PbSi2C2Sn (P3m1)

PbSi2C2Sn was derived from GeSi2C2Sn (P3m1; itself made from SiC by substitution) by replacing Ge by Pb.

How was it computed?
PBEsol: plane-wave DFT (GPAW), gave the structure
SevenNet-l3i5: machine-learned potential, relaxed for itself

Computing times, on virtual CPUs of a shared server
Method | k-points | One run
PBEsol (GPAW) | 13×13×5 | 3.5 min on 2 CPUs
r2SCAN (VASP) | 13×13×5 | not given
SevenNet-l3i5 | n/a | under 1 s on 1 CPU
One run is the wall time to compute the 6-atom cell from scratch, at fixed geometry with those k-points, plus any analysis of its bands, orbitals and charges, which differs between methods.

An atom moved by 0.9 Å as the cell relaxed, so its bonds may not be those that it was built with. The cell's proportions changed by 40% as it relaxed. A machine-learned potential finds that this structure, once disturbed, distorts and gains at least 55 meV per atom. The density of states is a broadened average over interpolated bands, and can be 20% or more from the value at the Fermi level itself. The formation energy's elemental references include diamond-cubic C.

Where are the atoms?
The crystal is trigonal (P3m1). Its primitive cell in JSON:
{"lattice_angstrom": [[3.2463, 0.0, 0.0], [-1.6232, 2.8114, 0.0], [0.0, 0.0, 11.4051]], "species": ["C", "C", "Si", "Si", "Pb", "Sn"], "fractional": [[0.0, 0.0, 0.9278], [0.6667, 0.3333, 0.7124], [0.0, 0.0, 0.7664], [0.6667, 0.3333, 0.5475], [0.3333, 0.6667, 0.2804], [0.3333, 0.6667, 0.0155]]}

What does the calculation predict?
Formation energy (eV/atom): PBEsol gives 0.462, SevenNet-l3i5 gives 0.443
Volume per atom (Å³): PBEsol gives 17.35, SevenNet-l3i5 gives 17.86
Bulk modulus (GPa): SevenNet-l3i5 gives 87
Density of states at E_F (states/eV per atom): PBEsol gives 0.32

It has no band gap in PBEsol.

What is known of its stability?
At 0 K, SevenNet-l3i5 finds it unstable, with imaginary vibration in a supercell of 24 atoms (down to 205i cm⁻¹). In PBEsol it is unstable against its elements.